Relaxed structures: Sc2TaNbAg4

In Sc2TaNbAg4, every Ta atom was replaced by Ti, Zr or Hf. Each began in the structure of Sc2TaNbAg4, and the atoms and the lattice relaxed within its symmetry.

Sc2TaNbAg4 (Pmm2), relaxed in PBEsol (VASP):
{"group": "Pmm2", "cell": {"a": 2.881, "b": 4.774, "c": 10.291}, "sites": [["Ag", "1c", 0.5, 0, 0.1633], ["Ag", "1c", 0.5, 0, 0.6644], ["Ag", "1d", 0.5, 0.5, 0.3343], ["Ag", "1d", 0.5, 0.5, 0.8367], ["Nb", "1b", 0, 0.5, 0.5925], ["Sc", "1a", 0, 0, 0.4087], ["Sc", "1a", 0, 0, 0.9073], ["Ta", "1b", 0, 0.5, 0.0927]]}

Sc2TaNbAg4 (Pmm2), relaxed in r2SCAN (VASP):
{"group": "Pmm2", "cell": {"a": 2.935, "b": 4.813, "c": 10.361}, "sites": [["Ag", "1c", 0.5, 0, 0.1629], ["Ag", "1c", 0.5, 0, 0.6648], ["Ag", "1d", 0.5, 0.5, 0.334], ["Ag", "1d", 0.5, 0.5, 0.8383], ["Nb", "1b", 0, 0.5, 0.5929], ["Sc", "1a", 0, 0, 0.4075], ["Sc", "1a", 0, 0, 0.9062], ["Ta", "1b", 0, 0.5, 0.0935]]}

Sc2TaNbAg4 (Pmm2), relaxed in LDA (SIESTA):
{"group": "Pmm2", "cell": {"a": 2.814, "b": 4.728, "c": 10.237}, "sites": [["Ag", "1c", 0.5, 0, 0.1648], ["Ag", "1c", 0.5, 0, 0.6661], ["Ag", "1d", 0.5, 0.5, 0.333], ["Ag", "1d", 0.5, 0.5, 0.8356], ["Nb", "1b", 0, 0.5, 0.5906], ["Sc", "1a", 0, 0, 0.4099], ["Sc", "1a", 0, 0, 0.9093], ["Ta", "1b", 0, 0.5, 0.0908]]}

Sc2TiNbAg4 (Pmm2), spin-polarized, relaxed in r2SCAN (VASP):
{"group": "Pmm2", "cell": {"a": 3.047, "b": 4.778, "c": 10.175}, "sites": [["Ag", "1c", 0.5, 0, 0.158], ["Ag", "1c", 0.5, 0, 0.6625], ["Ag", "1d", 0.5, 0.5, 0.339], ["Ag", "1d", 0.5, 0.5, 0.8396], ["Nb", "1b", 0, 0.5, 0.5964], ["Sc", "1a", 0, 0, 0.4009], ["Sc", "1a", 0, 0, 0.9054], ["Ti", "1b", 0, 0.5, 0.0983]]}

Sc2ZrNbAg4 (Pmm2), relaxed in r2SCAN (VASP):
{"group": "Pmm2", "cell": {"a": 3.054, "b": 4.833, "c": 10.346}, "sites": [["Ag", "1c", 0.5, 0, 0.1637], ["Ag", "1c", 0.5, 0, 0.6587], ["Ag", "1d", 0.5, 0.5, 0.3449], ["Ag", "1d", 0.5, 0.5, 0.8369], ["Nb", "1b", 0, 0.5, 0.5968], ["Sc", "1a", 0, 0, 0.405], ["Sc", "1a", 0, 0, 0.8932], ["Zr", "1b", 0, 0.5, 0.1008]]}

Sc2ZrNbAg4 (Pmm2), relaxed in LDA (SIESTA):
{"group": "Pmm2", "cell": {"a": 2.94, "b": 4.728, "c": 10.198}, "sites": [["Ag", "1c", 0.5, 0, 0.1666], ["Ag", "1c", 0.5, 0, 0.6599], ["Ag", "1d", 0.5, 0.5, 0.3433], ["Ag", "1d", 0.5, 0.5, 0.8344], ["Nb", "1b", 0, 0.5, 0.5944], ["Sc", "1a", 0, 0, 0.4076], ["Sc", "1a", 0, 0, 0.8964], ["Zr", "1b", 0, 0.5, 0.0974]]}

Sc2HfNbAg4 (Pmm2), relaxed in r2SCAN (VASP):
{"group": "Pmm2", "cell": {"a": 3.051, "b": 4.834, "c": 10.262}, "sites": [["Ag", "1c", 0.5, 0, 0.1595], ["Ag", "1c", 0.5, 0, 0.6588], ["Ag", "1d", 0.5, 0.5, 0.3429], ["Ag", "1d", 0.5, 0.5, 0.8405], ["Hf", "1b", 0, 0.5, 0.1028], ["Nb", "1b", 0, 0.5, 0.5974], ["Sc", "1a", 0, 0, 0.4044], ["Sc", "1a", 0, 0, 0.8939]]}

Sc2HfNbAg4 (Pmm2), relaxed in LDA (SIESTA):
{"group": "Pmm2", "cell": {"a": 2.937, "b": 4.73, "c": 10.116}, "sites": [["Ag", "1c", 0.5, 0, 0.1625], ["Ag", "1c", 0.5, 0, 0.6601], ["Ag", "1d", 0.5, 0.5, 0.3415], ["Ag", "1d", 0.5, 0.5, 0.8381], ["Hf", "1b", 0, 0.5, 0.0992], ["Nb", "1b", 0, 0.5, 0.595], ["Sc", "1a", 0, 0, 0.4065], ["Sc", "1a", 0, 0, 0.897]]}
